Crystal record: Ta4W3 (I4/mmm)

This crystal was built from Ta4Mo3 (I4/mmm) by replacing Mo by W.

Method
Our DFT code relaxed the cell in PBEsol, with our DFT code's soft PAW datasets, plane waves to 420 eV, Gaussian smearing of 0.1 eV. A copy was also relaxed with the hybrid HSE06 (our DFT code) and the machine-learned potential MACE-MPA-0.

Computing times, on virtual CPUs of a shared AMD EPYC server
Method | k-points | One run
PBEsol (our DFT code) | 12×12×12 | 68 s on 1 CPU
r2SCAN (our DFT code) | 12×12×12 | 70 s on 1 CPU
MS-PBEl (VASP) | 12×12×12 | not given
HSE06 (our DFT code) | 10×10×10 | 36 s on 16 CPUs
MACE-MPA-0 | n/a | under 1 s on 1 CPU
One run is the wall time to compute the 7-atom cell from scratch, at fixed geometry with those k-points, plus any analysis of its bands, orbitals and charges, which differs between methods.

HSE06 tends to make a metal's bands too wide and its moments too large, so a GGA is often nearer to measurement. The density of states is a broadened average over interpolated bands, and can be 20% or more from the value at the Fermi level itself.

Structure
data_Ta4W3
_symmetry_space_group_name_H-M 'I4/mmm'
_symmetry_Int_Tables_number 139
_cell_length_a 3.216
_cell_length_b 3.216
_cell_length_c 22.57
_cell_angle_alpha 90
_cell_angle_beta 90
_cell_angle_gamma 90
loop_
_atom_site_label
_atom_site_fract_x
_atom_site_fract_y
_atom_site_fract_z
W1 0 0 0
W2 0 0 0.1424
Ta1 0 0 0.2881
Ta2 0 0 0.4291

Stability
At 0 K, PBEsol finds no imaginary vibration at the zone centre.

Properties
Property | Method and value
Formation energy (eV/atom) | PBEsol gives −0.085, HSE06 gives −0.084, MACE-MPA-0 gives −0.100
Volume per atom (Å³) | PBEsol gives 16.67, HSE06 gives 16.94, MACE-MPA-0 gives 17.23
Bulk modulus (GPa) | PBEsol gives 252, MACE-MPA-0 gives 279
Density of states at E_F (states/eV per atom) | PBEsol gives 0.86, HSE06 gives 0.74
Shear modulus (GPa) | PBEsol gives 71, MACE-MPA-0 gives 88
Debye temperature from elasticity (K) | PBEsol gives 260, MACE-MPA-0 gives 290
Highest phonon at Γ (cm⁻¹) | PBEsol gives 190, HSE06 gives 192, MACE-MPA-0 gives 173

It has no band gap in PBEsol, and the states at the Fermi level are mainly Ta d and W d. It has none in HSE06 either.